Relaxed structures: SnPt2Se3S3

In a sheet of SnPt2Se3S3, every Sn atom was replaced by Ti or Nb. Each began in the structure of SnPt2Se3S3, and the atoms and the in-plane lattice relaxed within its symmetry.

A sheet of SnPt2Se3S3, relaxed in PBE+D3(BJ) (VASP):
9
Lattice="3.6827 0 0 -1.8414 3.1893 0 0 0 25.4259" pbc="T T F"
Se 0 2.126 6.161
Pt 0 0 7.489
S 1.841 1.063 8.659
Se 0 2.126 10.947
Pt 0 0 12.244
S 1.841 1.063 13.426
Se 0 2.126 16.055
Sn 0 0 17.696
S 1.841 1.063 19.18

A sheet of TiPt2Se3S3, relaxed in PBE+D3(BJ) (VASP):
9
Lattice="3.5923 0 0 -1.7961 3.111 0 0 0 25.8496" pbc="T T F"
Se 0 2.074 6.298
Pt 0 0 7.686
S 1.796 1.037 8.898
Se 0 2.074 11.273
Pt 0 0 12.629
S 1.796 1.037 13.855
Se 0 2.074 16.382
Ti 0 0 17.945
S 1.796 1.037 19.221

A sheet of NbPt2Se3S3, relaxed in PBE+D3(BJ) (VASP):
9
Lattice="3.5681 0 0 -1.784 3.09 0 0 0 25.9783" pbc="T T F"
Se 0 2.06 6.246
Pt 0 0 7.651
S 1.784 1.03 8.874
Se 0 2.06 11.29
Pt 0 0 12.662
S 1.784 1.03 13.901
Se 0 2.06 16.472
Nb 0 0 18.11
S 1.784 1.03 19.539

A sheet of TiPt2Se3S3, held on the lattice of SnPt2Se3S3, relaxed in PBE+D3(BJ) (VASP):
9
Lattice="3.6831 0 0 -1.8415 3.1896 0 0 0 25.4259" pbc="T T F"
Se 0 2.126 6.281
Pt 0 0 7.609
S 1.842 1.063 8.779
Se 0 2.126 11.049
Pt 0 0 12.348
S 1.842 1.063 13.528
Se 0 2.126 15.989
Ti 0 0 17.526
S 1.842 1.063 18.746
